Relaxed structures: Fe4Ni

Films of Fe4Ni with (100) faces were cut to different thicknesses. Each has the bulk's composition, and bare surfaces. Indices refer to the conventional cell of the ordered crystal (C2/m). On the cubic axes of the simpler crystal in which Fe and Ni aren't told apart, (100) is of the type {211}. The in-plane lattice was held at the bulk's, and all atoms relaxed.

Fe4Ni (C2/m), spin-polarized, relaxed in PBEsol:
{"group": "C2/m", "cell": {"a": 11.563, "b": 3.956, "c": 2.413, "beta": 97.71}, "sites": [["Fe", "4i", 0.1001, 0, 0.4166], ["Fe", "4i", 0.2015, 0.5, 0.7979], ["Ni", "2b", 0, 0.5, 0]]}

The (100) surface of Fe4Ni (C2/m), 5.7 Å film, spin-polarized, relaxed in PBEsol:
5
Lattice="3.9557 0 0 0 2.4132 0 0 0 17.6147" pbc="T T F"
Fe 0 1.624 6.48
Fe 1.978 0.421 7.578
Ni 0 1.637 8.807
Fe 1.978 0.441 10.037
Fe 0 1.651 11.135

The (100) surface of Fe4Ni (C2/m), 11.5 Å film, spin-polarized, relaxed in PBEsol:
10
Lattice="3.9557 0 0 0 2.4132 0 0 0 23.3419" pbc="T T F"
Fe 0 2.259 6.562
Fe 1.978 0.829 7.595
Ni 0 1.652 8.819
Fe 1.978 0.084 9.929
Fe 0 0.84 11.129
Fe 1.978 1.659 12.213
Fe 0 0.002 13.413
Ni 1.978 0.847 14.523
Fe 0 1.67 15.747
Fe 1.978 0.241 16.78

The (100) surface of Fe4Ni (C2/m), 17.2 Å film, spin-polarized, relaxed in PBEsol:
15
Lattice="3.9557 0 0 0 2.4132 0 0 0 29.0692" pbc="T T F"
Fe 0 2.244 6.553
Fe 1.978 0.819 7.592
Ni 0 1.653 8.812
Fe 1.978 0.084 9.926
Fe 0 0.84 11.117
Fe 1.978 1.661 12.219
Fe 0 0.016 13.387
Ni 1.978 0.862 14.535
Fe 0 1.708 15.682
Fe 1.978 0.062 16.85
Fe 0 0.883 17.952
Fe 1.978 1.639 19.144
Ni 0 0.07 20.257
Fe 1.978 0.905 21.478
Fe 0 1.893 22.516
